Relaxed structures: Au4Ni

Superlattices of Au4Ni and Li4Ni were built with (100) interfaces. Each has n planes of Au and then n of Li, and n was varied. Each stands free: its atoms and lattice relaxed, so the two kinds of layer share one in-plane lattice. The two pure crystals are given unstrained, in the same structure.

Au4Ni (I4/mmm), relaxed in PBEsol (VASP):
{"group": "I4/mmm", "cell": {"a": 2.894, "c": 18.673}, "sites": [["Au", "4e", 0, 0, 0.1958], ["Au", "4e", 0, 0, 0.4127], ["Ni", "2a", 0, 0, 0]]}
